Relaxed structures: RbNaMg2Bi2

In RbNaMg2Bi2, a fraction x of the Mg atoms was replaced by Cd. Every composition used one cell of 12 atoms with 4 of these sites, and the atoms and the lattice relaxed.

RbNaMg2Bi2 (P4mm), relaxed in PBEsol (our DFT code):
{"group": "P4mm", "cell": {"a": 4.787, "c": 8.616}, "sites": [["Bi", "1a", 0, 0, 0.4218], ["Bi", "1b", 0.5, 0.5, 0.8346], ["Mg", "2c", 0, 0.5, 0.6335], ["Na", "1b", 0.5, 0.5, 0.3311], ["Rb", "1a", 0, 0, 0.9987]]}

RbNaMg2Bi2 (P4mm), relaxed in GAM (VASP):
{"group": "P4mm", "cell": {"a": 4.847, "c": 9.444}, "sites": [["Bi", "1a", 0, 0, 0.4049], ["Bi", "1b", 0.5, 0.5, 0.8198], ["Mg", "2c", 0, 0.5, 0.6217], ["Na", "1b", 0.5, 0.5, 0.3912], ["Rb", "1a", 0, 0, 0.994]]}

RbNaMg2Bi2 (P4mm), relaxed in SCAN (VASP):
{"group": "P4mm", "cell": {"a": 4.802, "c": 8.769}, "sites": [["Bi", "1a", 0, 0, 0.4226], ["Bi", "1b", 0.5, 0.5, 0.8273], ["Mg", "2c", 0, 0.5, 0.6315], ["Na", "1b", 0.5, 0.5, 0.3402], ["Rb", "1a", 0, 0, 0]]}

RbNaMg2Bi2 (P4mm), relaxed in LDA (CP2K):
{"group": "P4mm", "cell": {"a": 4.75, "c": 8.352}, "sites": [["Bi", "1a", 0, 0, 0.4224], ["Bi", "1b", 0.5, 0.5, 0.8454], ["Mg", "2c", 0, 0.5, 0.6369], ["Na", "1b", 0.5, 0.5, 0.3118], ["Rb", "1a", 0, 0, 0.9999]]}

Rb2Na2Mg3CdBi4 (Fmm2), relaxed in PBEsol (our DFT code):
{"group": "Fmm2", "cell": {"a": 9.51, "b": 9.549, "c": 17.413}, "sites": [["Bi", "8c", 0, 0.2466, 0.9594], ["Bi", "8d", 0.246, 0, 0.1672], ["Cd", "4a", 0, 0, 0.5668], ["Mg", "4a", 0, 0, 0.0649], ["Mg", "8b", 0.25, 0.25, 0.0665], ["Na", "8d", 0.2409, 0, 0.4189], ["Rb", "8c", 0, 0.2444, 0.7488]]}

RbNaMgCdBi2 (Pmm2), relaxed in r2SCAN (our DFT code):
{"group": "Pmm2", "cell": {"a": 4.786, "b": 4.803, "c": 8.895}, "sites": [["Bi", "1a", 0, 0, 0.5827], ["Bi", "1d", 0.5, 0.5, 0.1712], ["Cd", "1b", 0, 0.5, 0.3705], ["Mg", "1c", 0.5, 0, 0.3689], ["Na", "1d", 0.5, 0.5, 0.65], ["Rb", "1a", 0, 0, 0.0035]]}

RbNaMgCdBi2 (Pmm2), relaxed in PBEsol (our DFT code):
{"group": "Pmm2", "cell": {"a": 4.738, "b": 4.765, "c": 8.761}, "sites": [["Bi", "1b", 0, 0.5, 0.5839], ["Bi", "1c", 0.5, 0, 0.1655], ["Cd", "1a", 0, 0, 0.3694], ["Mg", "1d", 0.5, 0.5, 0.3675], ["Na", "1c", 0.5, 0, 0.6563], ["Rb", "1b", 0, 0.5, 0.0041]]}

RbNaMgCdBi2 (Pmm2), relaxed in GAM (VASP):
{"group": "Pmm2", "cell": {"a": 4.888, "b": 4.901, "c": 9.428}, "sites": [["Bi", "1a", 0, 0, 0.5975], ["Bi", "1d", 0.5, 0.5, 0.1772], ["Cd", "1b", 0, 0.5, 0.3786], ["Mg", "1c", 0.5, 0, 0.3781], ["Na", "1d", 0.5, 0.5, 0.6086], ["Rb", "1a", 0, 0, 0.0068]]}

RbNaMgCdBi2 (Pmm2), relaxed in SCAN (VASP):
{"group": "Pmm2", "cell": {"a": 4.753, "b": 4.784, "c": 8.876}, "sites": [["Bi", "1a", 0, 0, 0.5837], ["Bi", "1d", 0.5, 0.5, 0.1719], ["Cd", "1b", 0, 0.5, 0.3725], ["Mg", "1c", 0.5, 0, 0.3688], ["Na", "1d", 0.5, 0.5, 0.6473], ["Rb", "1a", 0, 0, 0.0026]]}

RbNaMgCdBi2 (Pmm2), relaxed in LDA (CP2K):
{"group": "Pmm2", "cell": {"a": 4.674, "b": 4.716, "c": 8.561}, "sites": [["Bi", "1b", 0, 0.5, 0.5874], ["Bi", "1c", 0.5, 0, 0.1612], ["Cd", "1a", 0, 0, 0.3705], ["Mg", "1d", 0.5, 0.5, 0.3669], ["Na", "1c", 0.5, 0, 0.6563], ["Rb", "1b", 0, 0.5, 0.0045]]}

Rb2Na2MgCd3Bi4 (Fmm2), relaxed in PBEsol (our DFT code):
{"group": "Fmm2", "cell": {"a": 9.488, "b": 9.521, "c": 17.537}, "sites": [["Bi", "8c", 0, 0.2465, 0.6677], ["Bi", "8d", 0.2461, 0, 0.4569], ["Cd", "4a", 0, 0, 0.0666], ["Cd", "8b", 0.25, 0.25, 0.0652], ["Mg", "4a", 0, 0, 0.565], ["Na", "8c", 0, 0.2412, 0.9242], ["Rb", "8d", 0.2448, 0, 0.2467]]}

RbNaCd2Bi2 (P4mm), relaxed in r2SCAN (our DFT code):
{"group": "P4mm", "cell": {"a": 4.809, "c": 8.917}, "sites": [["Bi", "1a", 0, 0, 0.8318], ["Bi", "1b", 0.5, 0.5, 0.4125], ["Cd", "2c", 0, 0.5, 0.6295], ["Na", "1a", 0, 0, 0.3582], ["Rb", "1b", 0.5, 0.5, 0.9917]]}

RbNaCd2Bi2 (P4mm), relaxed in PBEsol (our DFT code):
{"group": "P4mm", "cell": {"a": 4.784, "c": 8.67}, "sites": [["Bi", "1a", 0, 0, 0.4128], ["Bi", "1b", 0.5, 0.5, 0.8378], ["Cd", "2c", 0, 0.5, 0.6312], ["Na", "1b", 0.5, 0.5, 0.3524], ["Rb", "1a", 0, 0, 0.9878]]}

RbNaCd2Bi2 (P4mm), relaxed in SCAN (VASP):
{"group": "P4mm", "cell": {"a": 4.824, "c": 8.708}, "sites": [["Bi", "1a", 0, 0, 0.4143], ["Bi", "1b", 0.5, 0.5, 0.8345], ["Cd", "2c", 0, 0.5, 0.6306], ["Na", "1b", 0.5, 0.5, 0.3539], ["Rb", "1a", 0, 0, 0.9894]]}

RbNaCd2Bi2 (P4mm), relaxed in LDA (CP2K):
{"group": "P4mm", "cell": {"a": 4.726, "c": 8.437}, "sites": [["Bi", "1a", 0, 0, 0.4083], ["Bi", "1b", 0.5, 0.5, 0.8425], ["Cd", "2c", 0, 0.5, 0.6304], ["Na", "1b", 0.5, 0.5, 0.3561], ["Rb", "1a", 0, 0, 0.9855]]}
